Relaxed structures: Ga2BAs3

Films of Ga2BAs3 with (100) faces were cut to different thicknesses. Each has the bulk's composition, and bare surfaces. Indices refer to the conventional cell of the ordered crystal (I-4m2). On the cubic axes of the simpler crystal in which B and Ga aren't told apart, (100) is of the type {110}. The in-plane lattice was held at the bulk's, and all atoms relaxed.

Ga2BAs3 (I-4m2), relaxed in r2SCAN:
{"group": "I-4m2", "cell": {"a": 3.774, "c": 16.439}, "sites": [["As", "2c", 0, 0.5, 0.25], ["As", "4f", 0, 0.5, 0.5688], ["B", "2a", 0, 0, 0], ["Ga", "4e", 0, 0, 0.34]]}

Ga2BAs3 (I-4m2), relaxed in PBEsol:
{"group": "I-4m2", "cell": {"a": 3.762, "c": 16.407}, "sites": [["As", "2c", 0, 0.5, 0.25], ["As", "4f", 0, 0.5, 0.568], ["B", "2a", 0, 0, 0], ["Ga", "4e", 0, 0, 0.3403]]}

Ga2BAs3 (I-4m2), relaxed in r2SCAN+D3(BJ):
{"group": "I-4m2", "cell": {"a": 3.757, "c": 16.373}, "sites": [["As", "2c", 0, 0.5, 0.25], ["As", "4f", 0, 0.5, 0.5688], ["B", "2a", 0, 0, 0], ["Ga", "4e", 0, 0, 0.34]]}

The (100) surface of Ga2BAs3 (I-4m2), 3.8 Å film, relaxed in r2SCAN:
12
Lattice="3.7743 0 0 0 16.4401 0 0 0 14.8831" pbc="T T F"
As 0 4.041 4.911
Ga 1.887 2.972 5.897
Ga 0 5.673 6.646
As 0 14.677 7.06
B 0 0.213 7.227
As 1.887 1.195 7.449
As 0 9.415 7.435
B 1.887 8.433 7.656
As 1.887 6.457 7.823
Ga 1.887 13.893 8.237
Ga 0 11.192 8.986
As 1.887 12.261 9.972

The (100) surface of Ga2BAs3 (I-4m2), 3.8 Å film, relaxed in PBEsol:
12
Lattice="3.7619 0 0 0 16.4066 0 0 0 14.8831" pbc="T T F"
As 0 4.097 5.008
Ga 1.881 2.997 5.983
Ga 0 5.653 6.817
As 0 14.63 6.856
B 0 0.188 7.165
As 0 9.35 7.43
As 1.881 1.147 7.454
B 1.881 8.391 7.718
As 1.881 6.427 8.027
Ga 1.881 13.856 8.066
Ga 0 11.201 8.9
As 1.881 12.3 9.875

The (100) surface of Ga2BAs3 (I-4m2), 3.8 Å film, relaxed in r2SCAN+D3(BJ):
12
Lattice="3.7568 0 0 0 16.3714 0 0 0 14.8831" pbc="T T F"
As 0 4.026 4.953
Ga 1.878 2.959 5.95
Ga 0 5.64 6.701
As 0 14.617 7
B 0 0.214 7.253
As 0 9.381 7.37
As 1.878 1.195 7.513
B 1.878 8.4 7.63
As 1.878 6.431 7.883
Ga 1.878 13.825 8.182
Ga 0 11.144 8.933
As 1.878 12.211 9.93

The (100) surface of Ga2BAs3 (I-4m2), 5.6 Å film, relaxed in r2SCAN:
18
Lattice="3.7743 0 0 0 16.4401 0 0 0 16.7661" pbc="T T F"
As 0 4.207 6.138
As 0 9.204 6.287
As 0 15.421 6.428
Ga 1.887 2.893 6.767
Ga 1.887 14.012 6.863
B 1.887 8.343 6.963
As 1.887 1.057 8.383
Ga 0 5.272 8.383
As 1.887 6.892 8.383
Ga 0 10.515 8.383
As 1.887 12.11 8.383
B 0 16.287 8.383
B 1.887 8.343 9.803
Ga 1.887 14.012 9.903
Ga 1.887 2.893 9.999
As 0 15.421 10.339
As 0 9.204 10.479
As 0 4.207 10.628

The (100) surface of Ga2BAs3 (I-4m2), 5.6 Å film, relaxed in PBEsol:
18
Lattice="3.7619 0 0 0 16.4066 0 0 0 16.7661" pbc="T T F"
As 0 4.212 6.124
As 0 9.17 6.283
As 0 15.42 6.426
Ga 1.881 2.894 6.783
Ga 1.881 13.994 6.883
B 1.881 8.334 6.985
As 1.881 1.04 8.383
Ga 0 5.226 8.383
As 1.881 6.87 8.383
Ga 0 10.457 8.383
As 1.881 12.076 8.383
B 0 16.248 8.383
B 1.881 8.334 9.781
Ga 1.881 13.994 9.883
Ga 1.881 2.894 9.983
As 0 15.42 10.34
As 0 9.17 10.484
As 0 4.212 10.642

The (100) surface of Ga2BAs3 (I-4m2), 5.6 Å film, relaxed in r2SCAN+D3(BJ):
18
Lattice="3.7568 0 0 0 16.3714 0 0 0 16.7661" pbc="T T F"
As 0 4.198 6.135
As 0 9.164 6.284
As 0 15.362 6.425
Ga 1.878 2.88 6.764
Ga 1.878 13.95 6.861
B 1.878 8.304 6.96
As 1.878 1.056 8.383
Ga 0 5.244 8.383
As 1.878 6.86 8.383
Ga 0 10.465 8.383
As 1.878 12.058 8.383
B 0 16.221 8.383
B 1.878 8.304 9.806
Ga 1.878 13.95 9.905
Ga 1.878 2.88 10.002
As 0 15.362 10.341
As 0 9.164 10.482
As 0 4.198 10.631

The (100) surface of Ga2BAs3 (I-4m2), 7.5 Å film, relaxed in r2SCAN:
24
Lattice="3.7743 0 0 0 16.4401 0 0 0 18.6492" pbc="T T F"
As 0 4.303 6.259
As 0 8.998 6.292
As 0 15.51 6.385
Ga 1.887 14.141 6.836
Ga 1.887 3.019 6.926
B 1.887 8.231 7.077
Ga 0 10.65 8.128
As 1.887 12.15 8.162
B 0 16.41 8.303
As 1.887 1.121 8.411
Ga 0 5.401 8.462
As 1.887 6.928 8.636
As 0 15.148 10.014
As 0 9.341 10.238
Ga 1.887 13.621 10.187
B 1.887 8.189 10.346
Ga 1.887 2.43 10.522
As 0 3.93 10.487
B 0 0.011 11.572
Ga 0 11.239 11.723
Ga 0 5.92 11.813
As 1.887 7.29 12.264
As 1.887 0.778 12.357
As 1.887 12.523 12.39

The (100) surface of Ga2BAs3 (I-4m2), 7.5 Å film, relaxed in PBEsol:
24
Lattice="3.7619 0 0 0 16.4066 0 0 0 18.6492" pbc="T T F"
As 0 4.347 6.269
As 0 8.942 6.272
As 0 15.488 6.365
Ga 1.881 14.108 6.861
Ga 1.881 3.053 6.969
B 1.881 8.227 7.09
Ga 0 10.566 8.118
As 1.881 12.103 8.163
B 0 16.368 8.274
As 1.881 1.109 8.397
Ga 0 5.383 8.494
As 1.881 6.95 8.662
As 0 15.153 9.987
Ga 1.881 13.587 10.155
As 0 9.313 10.252
B 1.881 8.165 10.376
Ga 1.881 2.363 10.531
As 0 3.899 10.486
B 0 0.024 11.559
Ga 0 11.256 11.68
Ga 0 5.905 11.788
As 1.881 7.285 12.284
As 1.881 0.739 12.377
As 1.881 12.55 12.38

The (100) surface of Ga2BAs3 (I-4m2), 7.5 Å film, relaxed in r2SCAN+D3(BJ):
24
Lattice="3.7568 0 0 0 16.3714 0 0 0 18.6492" pbc="T T F"
As 0 4.293 6.258
As 0 8.952 6.289
As 0 15.456 6.383
Ga 1.878 14.084 6.836
Ga 1.878 3.008 6.929
B 1.878 8.19 7.078
Ga 0 10.6 8.122
As 1.878 12.099 8.162
B 0 16.344 8.304
As 1.878 1.12 8.418
Ga 0 5.372 8.465
As 1.878 6.897 8.641
As 0 15.083 10.008
As 0 9.306 10.231
Ga 1.878 13.558 10.185
B 1.878 8.158 10.345
Ga 1.878 2.414 10.527
As 0 3.913 10.487
B 0 0.004 11.572
Ga 0 11.193 11.72
Ga 0 5.898 11.813
As 1.878 7.27 12.267
As 1.878 0.767 12.361
As 1.878 12.478 12.391

The (100) surface of Ga2BAs3 (I-4m2), 9.4 Å film, relaxed in r2SCAN:
30
Lattice="3.7743 0 0 0 16.4401 0 0 0 20.5323" pbc="T T F"
As 0 4.215 6.129
As 0 9.198 6.272
As 0 15.464 6.526
Ga 1.887 2.951 6.831
Ga 1.887 14.103 6.936
B 1.887 8.394 7.024
Ga 0 5.47 8.254
Ga 0 10.667 8.261
As 1.887 12.162 8.305
As 1.887 1.09 8.379
B 0 16.381 8.445
As 1.887 6.973 8.48
Ga 1.887 2.623 10.266
As 0 4.096 10.266
B 1.887 8.108 10.266
As 0 9.262 10.266
Ga 1.887 13.681 10.266
As 0 15.248 10.266
As 1.887 6.973 12.052
B 0 16.381 12.087
As 1.887 1.09 12.153
As 1.887 12.162 12.227
Ga 0 5.47 12.278
Ga 0 10.667 12.271
B 1.887 8.394 13.509
Ga 1.887 14.103 13.597
Ga 1.887 2.951 13.701
As 0 15.464 14.006
As 0 9.198 14.26
As 0 4.215 14.404

The (100) surface of Ga2BAs3 (I-4m2), 9.4 Å film, relaxed in PBEsol:
30
Lattice="3.7619 0 0 0 16.4066 0 0 0 20.5323" pbc="T T F"
As 0 4.209 6.126
As 0 9.174 6.252
As 0 15.459 6.552
Ga 1.881 2.947 6.865
B 1.881 8.397 7.019
Ga 1.881 14.083 6.981
Ga 0 5.465 8.242
Ga 0 10.603 8.257
As 1.881 12.117 8.31
As 1.881 1.075 8.394
As 1.881 6.982 8.471
B 0 16.346 8.468
Ga 1.881 2.628 10.266
As 0 4.116 10.266
B 1.881 8.076 10.266
As 0 9.216 10.266
Ga 1.881 13.635 10.266
As 0 15.222 10.266
As 1.881 1.075 12.139
As 1.881 6.982 12.061
B 0 16.346 12.064
As 1.881 12.117 12.222
Ga 0 5.465 12.29
Ga 0 10.603 12.276
B 1.881 8.397 13.513
Ga 1.881 14.083 13.552
Ga 1.881 2.947 13.667
As 0 15.459 13.98
As 0 9.174 14.28
As 0 4.209 14.406

The (100) surface of Ga2BAs3 (I-4m2), 9.4 Å film, relaxed in r2SCAN+D3(BJ):
30
Lattice="3.7568 0 0 0 16.3714 0 0 0 20.5323" pbc="T T F"
As 0 4.203 6.132
As 0 9.16 6.274
As 0 15.406 6.528
Ga 1.878 2.937 6.838
Ga 1.878 14.042 6.938
B 1.878 8.357 7.026
Ga 0 5.445 8.257
Ga 0 10.618 8.266
As 1.878 12.111 8.311
As 1.878 1.086 8.386
As 1.878 6.944 8.485
B 0 16.312 8.451
Ga 1.878 2.612 10.266
As 0 4.081 10.266
B 1.878 8.073 10.266
As 0 9.222 10.266
Ga 1.878 13.62 10.266
As 0 15.182 10.266
As 1.878 6.944 12.047
As 1.878 1.086 12.146
B 0 16.312 12.082
As 1.878 12.111 12.221
Ga 0 5.445 12.275
Ga 0 10.618 12.266
B 1.878 8.357 13.506
Ga 1.878 14.042 13.594
Ga 1.878 2.937 13.694
As 0 15.406 14.004
As 0 9.16 14.258
As 0 4.203 14.4
